Relaxed structures: SrIn8

Films of SrIn8 with (100) faces were cut to different thicknesses. Each has the bulk's composition, and bare surfaces. Indices refer to the conventional cell of the ordered crystal (I4/mmm). On the cubic axes of the simpler crystal in which Sr and In aren't told apart, (100) is of the type {110}. The in-plane lattice was held at the bulk's, and all atoms relaxed.

The (100) surface of SrIn8 (I4/mmm), 4.9 Å film, relaxed in r2SCAN:
9
Lattice="9.9014 0 0 0 5.0546 0 0 0 16.4643" pbc="T T F"
In 0 0 6.547
In 2.91 0 6.682
In 6.992 0 6.682
In 1.538 2.527 8.232
Sr 4.951 2.527 8.232
In 8.364 2.527 8.232
In 2.91 0 9.782
In 6.992 0 9.782
In 0 0 9.917

The (100) surface of SrIn8 (I4/mmm), 4.9 Å film, relaxed in PBEsol:
9
Lattice="9.8002 0 0 0 4.9828 0 0 0 16.4643" pbc="T T F"
In 0 0 6.575
In 2.914 0 6.689
In 6.886 0 6.689
In 1.54 2.491 8.232
Sr 4.9 2.491 8.232
In 8.26 2.491 8.232
In 2.914 0 9.775
In 6.886 0 9.775
In 0 0 9.889

The (100) surface of SrIn8 (I4/mmm), 9.8 Å film, relaxed in r2SCAN (doubtful: the cells may differ in a second way, such as a distortion that only some of them made, so their differences needn't come from the stated change):
18
Lattice="9.9014 0 0 0 5.0546 0 0 0 21.3643" pbc="T T F"
In 0 0 6.194
In 2.963 0 7.525
In 6.939 0 7.525
In 1.481 2.527 7.55
In 8.42 2.527 7.55
Sr 4.951 2.527 8.599
In 0 0 9.347
In 3.36 0 10.69
In 6.541 0 10.69
In 1.59 2.527 10.674
In 8.311 2.527 10.674
In 4.951 2.527 12.017
Sr 0 0 12.765
In 3.47 0 13.814
In 6.432 0 13.814
In 1.988 2.527 13.839
In 7.913 2.527 13.839
In 4.951 2.527 15.17

The (100) surface of SrIn8 (I4/mmm), 9.8 Å film, relaxed in PBEsol (doubtful: the cells may differ in a second way, such as a distortion that only some of them made, so their differences needn't come from the stated change):
18
Lattice="9.8002 0 0 0 4.9828 0 0 0 21.3643" pbc="T T F"
In 0 0 6.251
In 3.007 0 7.46
In 6.793 0 7.46
In 1.482 2.491 7.635
In 8.318 2.491 7.635
Sr 4.9 2.491 8.634
In 0 0 9.373
In 3.315 0 10.606
In 6.486 0 10.606
In 1.586 2.491 10.758
In 8.215 2.491 10.758
In 4.9 2.491 11.991
Sr 0 0 12.73
In 3.418 0 13.729
In 6.382 0 13.729
In 1.893 2.491 13.904
In 7.907 2.491 13.904
In 4.9 2.491 15.113

The (100) surface of SrIn8 (I4/mmm), 14.7 Å film, relaxed in r2SCAN:
27
Lattice="9.9014 0 0 0 5.0546 0 0 0 26.2642" pbc="T T F"
In 0 0 6.501
In 2.919 0 6.973
In 6.983 0 6.973
In 1.495 2.527 8.103
In 8.407 2.527 8.103
Sr 4.951 2.527 8.232
In 0 0 9.661
In 3.17 0 10.104
In 6.731 0 10.104
In 1.73 2.527 11.384
In 8.172 2.527 11.384
In 4.951 2.527 11.637
Sr 0 0 13.132
In 3.438 0 13.132
In 6.463 0 13.132
In 4.951 2.527 14.627
In 1.73 2.527 14.88
In 8.172 2.527 14.88
In 3.17 0 16.16
In 6.731 0 16.16
In 0 0 16.603
Sr 4.951 2.527 18.032
In 1.495 2.527 18.161
In 8.407 2.527 18.161
In 2.919 0 19.291
In 6.983 0 19.291
In 0 0 19.763

The (100) surface of SrIn8 (I4/mmm), 14.7 Å film, relaxed in PBEsol:
27
Lattice="9.8002 0 0 0 4.9828 0 0 0 26.2642" pbc="T T F"
In 0 0 6.553
In 2.925 0 7.006
In 6.875 0 7.006
In 1.492 2.491 8.155
In 8.309 2.491 8.155
Sr 4.9 2.491 8.295
In 0 0 9.701
In 3.156 0 10.11
In 6.644 0 10.11
In 1.697 2.491 11.406
In 8.104 2.491 11.406
In 4.9 2.491 11.645
Sr 0 0 13.132
In 3.385 0 13.132
In 6.415 0 13.132
In 4.9 2.491 14.619
In 1.697 2.491 14.858
In 8.104 2.491 14.858
In 3.156 0 16.154
In 6.644 0 16.154
In 0 0 16.563
Sr 4.9 2.491 17.969
In 1.492 2.491 18.11
In 8.309 2.491 18.11
In 2.925 0 19.258
In 6.875 0 19.258
In 0 0 19.711

The (100) surface of SrIn8 (I4/mmm), 19.6 Å film, relaxed in r2SCAN (doubtful: the cells may differ in a second way, such as a distortion that only some of them made, so their differences needn't come from the stated change):
36
Lattice="9.9014 0 0 0 5.0546 0 0 0 31.1642" pbc="T T F"
In 0 0 5.88
In 1.485 2.527 7.293
In 8.416 2.527 7.293
In 2.942 0 7.484
In 6.959 0 7.484
Sr 4.951 2.527 8.654
In 0 0 9.136
In 1.59 2.527 10.515
In 8.311 2.527 10.515
In 3.329 0 10.678
In 6.573 0 10.678
In 4.951 2.527 12.068
Sr 0 0 12.541
In 3.394 0 13.72
In 6.508 0 13.72
In 1.68 2.527 14.333
In 8.221 2.527 14.333
In 4.951 2.527 15.125
In 0 0 16.039
In 3.27 0 16.831
In 6.631 0 16.831
In 1.557 2.527 17.444
In 8.344 2.527 17.444
Sr 4.951 2.527 18.624
In 0 0 19.096
In 1.622 2.527 20.487
In 8.279 2.527 20.487
In 3.361 0 20.65
In 6.541 0 20.65
In 4.951 2.527 22.028
Sr 0 0 22.51
In 2.009 2.527 23.68
In 7.893 2.527 23.68
In 3.465 0 23.872
In 6.436 0 23.872
In 4.951 2.527 25.284

The (100) surface of SrIn8 (I4/mmm), 19.6 Å film, relaxed in PBEsol (doubtful: the cells may differ in a second way, such as a distortion that only some of them made, so their differences needn't come from the stated change):
36
Lattice="9.8002 0 0 0 4.9828 0 0 0 31.1642" pbc="T T F"
In 0 0 5.975
In 1.485 2.491 7.39
In 8.315 2.491 7.39
In 2.97 0 7.595
In 6.83 0 7.595
Sr 4.9 2.491 8.803
In 0 0 9.196
In 1.586 2.491 10.61
In 8.214 2.491 10.61
In 3.304 0 10.754
In 6.497 0 10.754
In 4.9 2.491 12.184
Sr 0 0 12.528
In 3.346 0 13.791
In 6.454 0 13.791
In 1.639 2.491 14.268
In 8.161 2.491 14.268
In 4.9 2.491 15.233
In 0 0 15.931
In 3.261 0 16.896
In 6.539 0 16.896
In 1.554 2.491 17.373
In 8.246 2.491 17.373
Sr 4.9 2.491 18.636
In 0 0 18.981
In 1.597 2.491 20.41
In 8.204 2.491 20.41
In 3.314 0 20.555
In 6.486 0 20.555
In 4.9 2.491 21.969
Sr 0 0 22.361
In 1.93 2.491 23.569
In 7.87 2.491 23.569
In 3.415 0 23.774
In 6.385 0 23.774
In 4.9 2.491 25.189
